Orthorhombic AgBSSe from first principles

AgBSSe was modelled from CuBSSe (I212121) by replacing Cu by Ag.

r2SCAN: meta-GGA DFT, gave the structure
HSE06: hybrid DFT, at the r2SCAN geometry
PBEsol: plane-wave DFT, relaxed for itself
PET-OMat-S: machine-learned potential, relaxed for itself

Computing times, on virtual CPUs of a shared AMD EPYC server
Method | k-points | One run
r2SCAN | 6×6×6 | 86 s on 1 CPU
PBEsol | 6×6×6 | 50 s on 1 CPU
r2SCAN+D4 | 6×6×6 | 43 s on 1 CPU
HSE06 | 4×4×4 | 74 s on 1 CPU
DD-RSH-CAM | 4×4×4 | 1.9 min on 1 CPU
PET-OMat-S | n/a | under 1 s on 1 CPU
One run is the wall time to compute the 8-atom cell from scratch, at fixed geometry with those k-points, plus any analysis of its bands, orbitals and charges, which differs between methods. One run of DD-RSH-CAM leaves out the run for its permittivity.

The formation energy's elemental references include the S8 molecule.

The crystal is orthorhombic (I212121). Its primitive cell in extended XYZ format, in Å:
8
Lattice="-2.7252 2.9243 4.4016 2.7252 -2.9243 4.4016 2.7252 2.9243 -4.4016" pbc="T T T"
B 2.725 1.462 1.032
B 2.725 -1.462 3.369
S 1.363 0.565 0
S 1.363 -0.565 4.402
Ag 0 4.386 0.877
Ag 0 1.462 3.525
Se 1.759 2.924 2.201
Se 3.691 0 2.201

Ag has 2 S at 2.59 and 2 Se at 2.64 Å; B has 2 S at 1.93 and 2 Se at 2.11 Å.

Property | r2SCAN | HSE06 | PBEsol | PET-OMat-S
Band gap (eV) | 2.13 | 2.70 | 1.57 | n/a
Formation energy (eV/atom) | −0.240 | n/a | −0.182 | −0.153
Volume per atom (Å³) | 17.54 | n/a | 17.02 | 17.81
Mean static permittivity | 10.2 | n/a | 11.0 | n/a
Bulk modulus (GPa) | n/a | n/a | 94 | 80
Harmonic-mean electron mass (m_e) | 0.347 | n/a | 0.354 | n/a

In r2SCAN the gap is indirect; the valence edge is mainly S p, Se p and Ag d.

At 0 K, r2SCAN finds no imaginary vibration at the zone centre.